Relaxed structures: ZrTi5C6

One point defect at a time was put into ZrTi5C6: C vacancy (site 1 of 2); Ti vacancy (site 2 of 3). The perfect cell has 36 atoms. Its lattice was held, and the atoms relaxed.

ZrTi5C6 (C2/m), relaxed in r2SCAN:
{"group": "C2/m", "cell": {"a": 5.39, "b": 9.335, "c": 5.39, "beta": 109.48}, "sites": [["C", "4i", 0.243, 0.5, 0.2551], ["C", "8j", 0.2437, 0.329, 0.7441], ["Ti", "2d", 0, 0.5, 0.5], ["Ti", "4g", 0, 0.3334, 0], ["Ti", "4h", 0, 0.1674, 0.5], ["Zr", "2a", 0, 0, 0]]}

ZrTi5C6 (C2/m), relaxed in PBEsol:
{"group": "C2/m", "cell": {"a": 5.345, "b": 9.257, "c": 5.348, "beta": 109.48}, "sites": [["C", "4i", 0.243, 0.5, 0.2554], ["C", "8j", 0.2436, 0.329, 0.7439], ["Ti", "2d", 0, 0.5, 0.5], ["Ti", "4g", 0, 0.3332, 0], ["Ti", "4h", 0, 0.1669, 0.5], ["Zr", "2a", 0, 0, 0]]}

A neutral C vacancy (site 1 of 2) in ZrTi5C6 (C2/m), 36-atom cell, relaxed in r2SCAN:
35
Lattice="0.896 -4.6673 5.0819 0.896 4.6673 5.0819 -7.1895 0 5.08" pbc="T T T"
Zr -0.001 0 0.015
C -1.83 0 1.327
C -0.026 -3.052 3.789
C -0.026 3.052 3.789
Zr -1.818 0 5.086
C -3.574 -3.069 6.379
C -0.868 -1.599 6.385
C -3.631 0 6.366
C -0.868 1.599 6.385
C -3.574 3.069 6.379
Ti -5.389 -3.094 7.648
Ti -0.07 -3.04 7.577
Ti -2.706 -1.562 7.617
Ti -5.312 0 7.574
Ti -0.004 0 7.617
Ti -2.706 1.562 7.617
Ti -0.07 3.04 7.577
Ti -5.389 3.094 7.648
C -1.818 -3.069 8.861
C -4.539 -1.585 8.859
C -1.75 0 8.873
C -4.539 1.585 8.859
C -1.818 3.069 8.861
Ti -0.912 -1.56 10.137
Ti -0.912 1.56 10.137
Ti -3.583 -3.106 10.153
Ti -6.242 -1.629 10.235
Zr -3.606 0 10.167
Ti -6.242 1.629 10.235
Ti -3.583 3.106 10.153
C -5.467 0 11.433
C -5.385 -3.067 11.466
C -5.385 3.067 11.466
Ti -1.805 0 12.697
C -3.558 0 13.942

A neutral C vacancy (site 1 of 2) in ZrTi5C6 (C2/m), 36-atom cell, relaxed in PBEsol:
35
Lattice="0.888 -4.6284 5.0424 0.888 4.6284 5.0424 -7.1291 0 5.041" pbc="T T T"
Zr -0.001 0 0.014
C -1.816 0 1.316
C -5.303 0 3.75
C -0.026 -3.026 3.758
C -0.026 3.026 3.758
Zr -1.798 0 5.042
C -3.544 -3.042 6.331
C -0.862 -1.587 6.334
C -3.6 0 6.317
C -0.862 1.587 6.334
C -3.544 3.042 6.331
Ti -0.066 -3.021 7.52
Ti -5.274 0 7.52
Ti -0.066 3.021 7.52
Ti -5.344 -3.073 7.587
Ti -2.683 -1.543 7.557
Ti -0.005 0 7.558
Ti -2.683 1.543 7.557
Ti -5.344 3.073 7.587
C -1.804 -3.043 8.79
C -4.501 -1.572 8.792
C -1.738 0 8.799
C -4.501 1.572 8.792
C -1.804 3.043 8.79
Ti -3.554 -3.081 10.077
Ti -0.904 -1.549 10.061
Zr -3.575 0 10.088
Ti -0.904 1.549 10.061
Ti -3.554 3.081 10.077
Ti -6.194 -1.613 10.151
Ti -6.194 1.613 10.151
C -5.42 0 11.349
C -5.339 -3.042 11.381
C -5.339 3.042 11.381
Ti -1.791 0 12.6

A neutral Ti vacancy (site 2 of 3) in ZrTi5C6 (C2/m), 36-atom cell, relaxed in r2SCAN:
35
Lattice="0.896 -4.6673 5.0819 0.896 4.6673 5.0819 -7.1895 0 5.08" pbc="T T T"
Ti -0.9 1.552 2.541
C -0.02 -3.083 3.788
C 0.027 -0.003 3.791
C -0.016 3.067 3.778
Ti -1.795 -3.124 5.1
Zr -1.847 -0.022 5.095
Ti 0.892 1.543 5.063
Ti -4.494 1.555 5.081
C -3.522 -3.111 6.447
C -0.888 -1.601 6.386
C -3.63 0.067 6.445
C -0.884 1.584 6.375
C -3.575 3.087 6.389
C -0.93 4.664 6.373
Ti -5.382 -3.086 7.606
Ti -2.721 -1.561 7.616
Ti -5.392 -0.017 7.606
Ti -0.004 -0.004 7.623
Ti -2.711 1.581 7.638
Ti -5.371 3.106 7.627
Ti -0.004 3.094 7.623
Ti -2.701 4.651 7.637
C -4.462 -4.6 8.798
C -4.57 1.557 8.796
C -1.746 3.051 8.795
C -1.826 -3.076 8.881
C -4.518 -1.58 8.854
C -1.749 0.016 8.884
Zr -6.246 4.646 10.148
Ti -6.288 -1.557 10.17
Ti -0.909 -1.557 10.155
Zr -3.598 0.06 10.163
C -5.371 -3.076 11.444
C -5.447 0.016 11.441
C -5.451 3.051 11.53

A neutral Ti vacancy (site 2 of 3) in ZrTi5C6 (C2/m), 36-atom cell, relaxed in PBEsol:
35
Lattice="0.888 -4.6284 5.0424 0.888 4.6284 5.0424 -7.1291 0 5.041" pbc="T T T"
Ti -0.892 1.536 2.521
C -0.016 3.041 3.748
C -0.02 -3.057 3.759
C 0.028 -0.004 3.761
Ti 0.883 1.533 5.027
Ti -1.78 -3.096 5.057
Zr -1.829 -0.021 5.053
C -0.88 -1.588 6.336
C -0.877 1.571 6.326
C -3.545 3.061 6.336
C -0.924 4.625 6.324
C -3.499 -3.075 6.39
C -3.607 0.057 6.388
Ti -5.338 -3.067 7.552
Ti -2.694 -1.542 7.56
Ti -5.351 -0.014 7.552
Ti -0.004 -0.004 7.563
Ti -2.688 1.561 7.573
Ti -5.331 3.086 7.566
Ti -0.004 3.071 7.563
Ti -2.675 4.614 7.573
C -4.418 -4.572 8.737
C -4.527 1.553 8.735
C -1.746 3.025 8.731
C -1.812 -3.05 8.806
C -4.48 -1.568 8.789
C -1.737 0.015 8.808
Ti -3.569 -3.081 10.084
Ti -6.238 -1.545 10.091
Ti -0.9 -1.545 10.077
Zr -3.569 0.056 10.084
Zr -6.197 4.607 10.073
C -5.325 -3.05 11.361
C -5.401 0.015 11.36
C -5.391 3.025 11.437
